Relaxed structures: HfZr3S8

A uniaxial stress strained HfZr3S8 along [100]. Positive strain is tensile. Indices refer to the conventional cell of the ordered crystal (P1). The atoms and the rest of the lattice relaxed, so that the only stress is the imposed one.

HfZr3S8 (P1), -0.8% uniaxial strain along [100], relaxed in PBE (Quantum ESPRESSO):
12
Lattice="6.1239 -0.0003 -0.0177 -0.0083 -6.4032 -0.0001 -1.0792 -0.0057 -6.3246" pbc="T T T"
S 1.536 -4.69 -6.286
S -0.412 -0.918 -5.22
Zr 3.479 -6.021 -5.052
Zr 1.012 -2.823 -4.458
S 4.913 -4.124 -4.269
S 2.967 -1.506 -3.224
S 2.083 -4.907 -3.102
S 0.11 -2.288 -2.058
Hf 4.031 -3.589 -1.897
Zr 1.545 -0.394 -1.293
S 5.445 -5.476 -1.119
S 3.511 -1.719 -0.075

HfZr3S8 (P1), -1.6% uniaxial strain along [100], relaxed in PBE (Quantum ESPRESSO):
12
Lattice="6.0746 -0.0007 -0.033 -0.0077 -6.4196 -0.0001 -1.0542 -0.0057 -6.3261" pbc="T T T"
S 1.53 -4.692 -6.301
S -0.381 -0.905 -5.211
Zr 3.458 -6.04 -5.068
Zr 1.02 -2.833 -4.46
S 4.871 -4.12 -4.295
S 2.962 -1.501 -3.227
S 2.064 -4.93 -3.116
S 0.128 -2.309 -2.049
Hf 4 -3.596 -1.912
Zr 1.541 -0.392 -1.294
S 5.391 -5.505 -1.144
S 3.493 -1.734 -0.077

HfZr3S8 (P1), -2.4% uniaxial strain along [100], relaxed in PBE (Quantum ESPRESSO):
12
Lattice="6.0252 -0.0011 -0.0481 -0.0073 -6.4358 -0.0001 -1.0294 -0.0056 -6.3274" pbc="T T T"
S 1.523 -4.693 -6.316
S -0.35 -0.891 -5.203
Zr 3.438 -6.06 -5.084
Zr 1.028 -2.843 -4.462
S 4.828 -4.116 -4.321
S 2.957 -1.494 -3.229
S 2.044 -4.952 -3.13
S 0.147 -2.33 -2.039
Hf 3.968 -3.603 -1.927
Zr 1.537 -0.39 -1.295
S 5.336 -5.535 -1.17
S 3.476 -1.748 -0.079

HfZr3S8 (P1), -2.4% uniaxial strain along [100], other dimensions held, relaxed in PBE (Quantum ESPRESSO):
12
Lattice="6.0252 -0.0001 -0.0023 -0.0084 -6.3874 -0.0002 -1.0773 -0.0058 -6.3217" pbc="T T T"
S 1.466 -4.664 -6.287
S -0.396 -0.887 -5.187
Zr 3.395 -6.011 -5.049
Zr 0.997 -2.819 -4.442
S 4.801 -4.086 -4.282
S 2.94 -1.489 -3.205
S 2.013 -4.908 -3.103
S 0.125 -2.311 -2.027
Hf 3.95 -3.577 -1.894
Zr 1.53 -0.389 -1.278
S 5.332 -5.491 -1.134
S 3.483 -1.728 -0.057
